Relaxed structures: TaV2Si6

Films of TaV2Si6 with (001) faces were cut to different thicknesses. Each has the bulk's composition, and bare surfaces. Indices refer to the conventional cell of the ordered crystal (C222). On the hexagonal axes of the simpler crystal in which V and Ta aren't told apart, (001) is of the type {0001}. The in-plane lattice was held at the bulk's, and all atoms relaxed.

TaV2Si6 (C222), relaxed in r2SCAN+SOC:
{"group": "C222", "cell": {"a": 4.651, "b": 7.981, "c": 6.402}, "sites": [["Si", "4g", 0, 0.3385, 0], ["Si", "8l", 0.2375, 0.4161, 0.3399], ["Ta", "2a", 0, 0, 0], ["V", "4k", 0.25, 0.25, 0.669]]}

The (001) surface of TaV2Si6 (C222), 6.4 Å film, relaxed in r2SCAN:
9
Lattice="4.6181 0.002 0 -2.2773 4.0176 0 0 0 17.3495" pbc="T T F"
Si 1.249 0.697 6.443
Si 1.091 3.322 6.443
V -1.139 2.009 6.678
Ta 0 0 8.675
Si 2.272 1.368 8.675
Si 0.069 2.651 8.675
V 2.309 0.001 10.671
Si -0.01 1.431 10.907
Si 2.351 2.589 10.907

The (001) surface of TaV2Si6 (C222), 6.4 Å film, relaxed in PBEsol:
9
Lattice="4.6095 -0.0011 0 -2.2757 4.0085 0 0 0 17.3495" pbc="T T F"
Si 1.234 0.692 6.446
Si 1.1 3.315 6.446
V -1.138 2.004 6.675
Ta 0 0 8.675
Si 2.274 1.359 8.675
Si 0.059 2.649 8.675
V 2.305 -0.001 10.675
Si -0.007 1.415 10.904
Si 2.341 2.592 10.904

The (001) surface of TaV2Si6 (C222), 6.4 Å film, relaxed in r2SCAN+SOC:
9
Lattice="4.6188 0.0008 0 -2.2787 4.0175 0 0 0 17.3495" pbc="T T F"
Si 1.247 0.695 6.443
Si 1.093 3.324 6.443
V -1.139 2.009 6.679
Ta 0 0 8.675
Si 2.273 1.367 8.675
Si 0.067 2.651 8.675
V 2.309 0 10.671
Si -0.011 1.427 10.907
Si 2.351 2.591 10.907

The (001) surface of TaV2Si6 (C222), 12.8 Å film, relaxed in r2SCAN:
18
Lattice="4.6181 0.002 0 -2.2773 4.0176 0 0 0 23.7471" pbc="T T F"
Si 1.253 0.699 6.43
Si 1.088 3.321 6.43
V -1.139 2.009 6.685
Ta 0 0 8.645
Si 2.27 1.361 8.677
Si 0.071 2.659 8.677
V 2.309 0.001 10.796
Si 0.029 1.388 10.845
Si 2.312 2.631 10.845
Si 1.193 0.71 12.902
Si 1.148 3.309 12.902
V -1.139 2.009 12.951
Ta 0 0 15.102
Si 2.277 1.374 15.07
Si 0.063 2.646 15.07
V 2.309 0.001 17.062
Si -0.01 1.435 17.317
Si 2.351 2.585 17.317

The (001) surface of TaV2Si6 (C222), 12.8 Å film, relaxed in PBEsol:
18
Lattice="4.6095 -0.0011 0 -2.2757 4.0085 0 0 0 23.7471" pbc="T T F"
Si 1.242 0.693 6.432
Si 1.092 3.314 6.432
V -1.138 2.004 6.687
Ta 0 0 8.646
Si 2.27 1.352 8.681
Si 0.064 2.656 8.681
V 2.305 -0.001 10.798
Si 0.023 1.379 10.844
Si 2.31 2.628 10.844
Si 1.188 0.701 12.903
V -1.138 2.004 12.949
Si 1.146 3.306 12.903
Ta 0 0 15.101
Si 2.278 1.366 15.066
Si 0.055 2.641 15.066
V 2.305 -0.001 17.06
Si -0.01 1.422 17.315
Si 2.344 2.585 17.315

The (001) surface of TaV2Si6 (C222), 12.8 Å film, relaxed in r2SCAN+SOC:
18
Lattice="4.6188 0.0008 0 -2.2787 4.0175 0 0 0 23.7471" pbc="T T F"
Si 1.251 0.698 6.43
Si 1.089 3.321 6.43
V -1.139 2.009 6.685
Ta 0 0 8.646
Si 2.27 1.36 8.677
Si 0.07 2.659 8.677
V 2.309 0 10.796
Si 0.028 1.388 10.844
Si 2.312 2.63 10.844
Si 1.193 0.71 12.903
Si 1.147 3.309 12.903
V -1.139 2.009 12.951
Ta 0 0 15.101
Si 2.278 1.373 15.07
Si 0.062 2.645 15.07
V 2.309 0 17.062
Si -0.011 1.432 17.317
Si 2.351 2.586 17.317

The (001) surface of TaV2Si6 (C222), 19.2 Å film, relaxed in r2SCAN:
27
Lattice="4.6181 0.002 0 -2.2773 4.0176 0 0 0 30.1447" pbc="T T F"
Si 1.251 0.698 6.423
Si 1.09 3.322 6.423
V -1.139 2.009 6.683
Ta 0 0 8.638
Si 2.268 1.359 8.672
Si 0.073 2.661 8.672
V 2.309 0.001 10.792
Si 0.025 1.389 10.837
Si 2.316 2.631 10.837
Si 1.191 0.721 12.892
Si 1.15 3.299 12.892
V -1.139 2.009 12.952
Ta 0 0 15.072
Si 2.285 1.361 15.072
Si 0.055 2.659 15.072
V 2.309 0.001 17.192
Si 0.039 1.391 17.253
Si 2.302 2.628 17.253
Si 1.196 0.707 19.307
Si 1.145 3.313 19.307
V -1.139 2.009 19.352
Ta 0 0 21.507
Si 2.278 1.376 21.473
Si 0.063 2.643 21.473
V 2.309 0.001 23.462
Si -0.011 1.432 23.722
Si 2.352 2.587 23.722

The (001) surface of TaV2Si6 (C222), 19.2 Å film, relaxed in PBEsol:
27
Lattice="4.6095 -0.0011 0 -2.2757 4.0085 0 0 0 30.1447" pbc="T T F"
Si 1.241 0.692 6.428
Si 1.093 3.315 6.428
V -1.138 2.004 6.687
Ta 0 0 8.641
Si 2.268 1.35 8.678
Si 0.066 2.658 8.678
V 2.305 -0.001 10.797
Si 0.019 1.379 10.839
Si 2.314 2.628 10.839
Si 1.186 0.712 12.894
Si 1.147 3.296 12.894
V -1.138 2.004 12.954
Ta 0 0 15.072
Si 2.284 1.353 15.072
Si 0.049 2.654 15.072
V 2.305 -0.001 17.191
Si 0.033 1.383 17.251
Si 2.3 2.624 17.251
Si 1.19 0.698 19.305
V -1.138 2.004 19.348
Si 1.143 3.31 19.305
Ta 0 0 21.503
Si 2.279 1.369 21.466
Si 0.055 2.639 21.466
V 2.305 -0.001 23.458
Si -0.01 1.421 23.717
Si 2.344 2.587 23.717

The (001) surface of TaV2Si6 (C222), 19.2 Å film, relaxed in r2SCAN+SOC:
27
Lattice="4.6188 0.0008 0 -2.2787 4.0175 0 0 0 30.1447" pbc="T T F"
Si 1.249 0.696 6.423
Si 1.091 3.322 6.423
V -1.139 2.009 6.683
Ta 0 0 8.639
Si 2.268 1.358 8.672
Si 0.072 2.66 8.672
V 2.309 0 10.793
Si 0.024 1.388 10.838
Si 2.316 2.63 10.838
Si 1.191 0.72 12.892
Si 1.149 3.299 12.892
V -1.139 2.009 12.953
Ta 0 0 15.072
Si 2.285 1.36 15.072
Si 0.055 2.659 15.072
V 2.309 0 17.192
Si 0.038 1.391 17.252
Si 2.302 2.627 17.252
Si 1.196 0.706 19.307
Si 1.144 3.312 19.307
V -1.139 2.009 19.352
Ta 0 0 21.505
Si 2.278 1.375 21.473
Si 0.062 2.643 21.473
V 2.309 0 23.462
Si -0.011 1.43 23.721
Si 2.351 2.588 23.721
